Trigonal Zr3S2Se4 from first principles

The starting structure is that of ZrSe2 (P-3m1), with 1/3 of the Se replaced by S in one ordered arrangement.

r2SCAN+D3(BJ): meta-GGA DFT (VASP), gave the structure
HSE06+D3(BJ): hybrid DFT (VASP), at the r2SCAN+D3(BJ) geometry
rev-vdW-DF2: plane-wave DFT (VASP), relaxed for itself
SOGGA11: plane-wave DFT (VASP), at the r2SCAN+D3(BJ) geometry

Computing times, on virtual CPUs of a shared AMD EPYC server
Method | k-points | One run
r2SCAN+D3(BJ) (VASP) | 6×6×6 | not given
r2SCAN+D3(BJ) (GPAW) | 6×6×6 | 9 min on 6 CPUs
rev-vdW-DF2 (VASP) | 6×6×6 | not given
SOGGA11 (VASP) | 6×6×6 | not given
r2SCAN (VASP) | 6×6×6 | not given
HSE06+D3(BJ) (VASP) | 4×4×4 | not given
One run is the wall time to compute the 9-atom cell from scratch, at fixed geometry with those k-points, plus any analysis of its bands, orbitals and charges, which differs between methods.

The formation energy's elemental references include the S8 molecule. SOGGA11 is a GGA of the Minnesota family, which keeps the gradient expansion to second order and was otherwise fitted to molecules. SOGGA11 typically makes a semiconductor's gap 1.0 eV too narrow.

The crystal is trigonal (R3). Its primitive cell in extended XYZ format, in Å:
9
Lattice="3.2439 1.8729 6.0811 -3.2439 1.8729 6.0811 0 -3.7458 6.0811" pbc="T T T"
S 0 0 13.603
S 0 0 1.441
Se 1.075 -1.89 10.612
Se 0 0 7.695
Se 1.1 1.876 10.612
Se -2.174 0.014 10.612
Zr 2.15 -0.021 12.214
Zr -1.093 -1.852 12.214
Zr -1.057 1.873 12.214

Zr has 2 S at 2.56 and 4 Se at 2.69 to 2.70 Å.

Property | Method and value
Band gap (eV) | r2SCAN+D3(BJ) gives 0.81, HSE06+D3(BJ) gives 1.22, rev-vdW-DF2 gives 0.39, SOGGA11 gives 0.66
Formation energy (eV/atom) | r2SCAN+D3(BJ) gives −1.674, rev-vdW-DF2 gives −1.482
Volume per atom (Å³) | r2SCAN+D3(BJ) gives 24.63, rev-vdW-DF2 gives 24.29
Harmonic-mean electron mass (m_e) | r2SCAN+D3(BJ) gives 0.575, SOGGA11 gives 0.554
Harmonic-mean hole mass (m_e) | r2SCAN+D3(BJ) gives 0.64, SOGGA11 gives 0.32

In r2SCAN+D3(BJ) the gap is indirect; the valence edge is mainly Se p and S p; the conduction edge is mainly Zr d.